Relaxed structures: C

A uniaxial stress strained pure C along [1-100]. Positive strain is tensile. The atoms and the rest of the lattice relaxed, so that the only stress is the imposed one.

C (R-3m), -0.5% uniaxial strain along [1-100], relaxed in rev-vdW-DF2 (VASP) (doubtful):
{"group": "C2/m", "cell": {"a": 4.249, "b": 2.468, "c": 6.997, "beta": 101.81}, "sites": [["C", "4i", 0.0808, 0, 0.2426], ["C", "4i", 0.2472, 0.5, 0.2427]]}

C (R-3m), +0.5% uniaxial strain along [1-100], relaxed in rev-vdW-DF2 (VASP):
{"group": "C2/m", "cell": {"a": 4.292, "b": 2.463, "c": 6.996, "beta": 101.69}, "sites": [["C", "4i", 0.0808, 0, 0.2424], ["C", "4i", 0.2478, 0.5, 0.2425]]}

C (R-3m), +1% uniaxial strain along [1-100], relaxed in rev-vdW-DF2 (VASP):
{"group": "C2/m", "cell": {"a": 4.313, "b": 2.461, "c": 6.998, "beta": 101.66}, "sites": [["C", "4i", 0.0809, 0, 0.2424], ["C", "4i", 0.2481, 0.5, 0.2425]]}

C (R-3m), +1% uniaxial strain along [1-100], other dimensions held, relaxed in rev-vdW-DF2 (VASP):
{"group": "C2/m", "cell": {"a": 4.313, "b": 2.465, "c": 6.998, "beta": 101.85}, "sites": [["C", "4i", 0.0811, 0, 0.2425], ["C", "4i", 0.2482, 0.5, 0.2426]]}
